Crystal record: KRbCd2Rh2Cl12 (C2)

KRbCd2Rh2Cl12 was modelled from RbCdIrCl6 (P312) by replacing 50% of the Rb by K in an ordered pattern, then replacing Ir by Rh.

The geometry is from r2SCAN (VASP, 450 eV cutoff) under symmetry constraints. Single-point runs followed with the hybrid HSE06 (VASP). Values from PBEsol (VASP) follow a separate relaxation.

Computing times, on virtual CPUs of a shared Intel Xeon server
Method | k-points | One run
r2SCAN (VASP) | 5×5×5 | 9.3 min on 16 CPUs
PBEsol (VASP) | 5×5×5 | 3.2 min on 12 CPUs
HSE06 (VASP) | 3×3×3 | 26 min on 16 CPUs
One run is the wall time to compute the 18-atom cell from scratch, at fixed geometry with those k-points, plus any analysis of its bands, orbitals and charges, which differs between methods.

Property | r2SCAN | HSE06 | PBEsol
Band gap (eV) | 2.26 | 3.64 | 1.92
Formation energy (eV/atom) | −1.334 | n/a | −1.143
Volume per atom (Å³) | 28.77 | n/a | 28.21

In r2SCAN the gap is nearly direct; the valence edge is mainly Rh d and Cl p; the conduction edge is mainly Rh d and Cl p.

At 0 K, the machine-learned potential PET-OMat-S finds no imaginary vibration in a supercell of 36 atoms.

data_KRbCd2Rh2Cl12
_symmetry_space_group_name_H-M 'C2'
_symmetry_Int_Tables_number 5
_cell_length_a 15.52
_cell_length_b 11.28
_cell_length_c 6.514
_cell_angle_alpha 90
_cell_angle_beta 114.73
_cell_angle_gamma 90
loop_
_atom_site_label
_atom_site_fract_x
_atom_site_fract_y
_atom_site_fract_z
Cl1 0.3499 0.1924 0.1851
Cl2 0.1552 0.1878 0.3046
Cl3 0.3484 0.4852 0.2086
Cl4 0.1537 0.4814 0.2876
Cl5 0.3497 0.3265 0.6385
Cl6 0.3451 0.8268 0.142
K1 0 0.9991 0
Rb1 0 0.5005 0.5
Cd1 0.2505 0.1667 0.7455
Rh1 0.2522 0.3333 0.2475

Rb has 6 Cl at 3.21 to 3.23 Å; K has 6 Cl at 3.17 to 3.20 Å; Cd has 6 Cl at 2.63 to 2.65 Å.